Relaxed structures: ScCuO2

In ScCuO2, every Sc atom was replaced by Y or La. Each began in the structure of ScCuO2, and the atoms and the lattice relaxed within its symmetry.

LaCuO2 (R-3m), relaxed in LDA (VASP):
{"group": "R-3m", "cell": {"a": 3.795, "c": 16.621}, "sites": [["Cu", "3a", 0, 0, 0], ["La", "3b", 0, 0, 0.5], ["O", "6c", 0, 0, 0.1068]]}

YCuO2 (R-3m), held on the lattice of ScCuO2, relaxed in PBEsol (Quantum ESPRESSO):
{"group": "R-3m", "cell": {"a": 3.201, "c": 16.961}, "sites": [["Cu", "3a", 0, 0, 0], ["O", "6c", 0, 0, 0.1028], ["Y", "3b", 0, 0, 0.5]]}
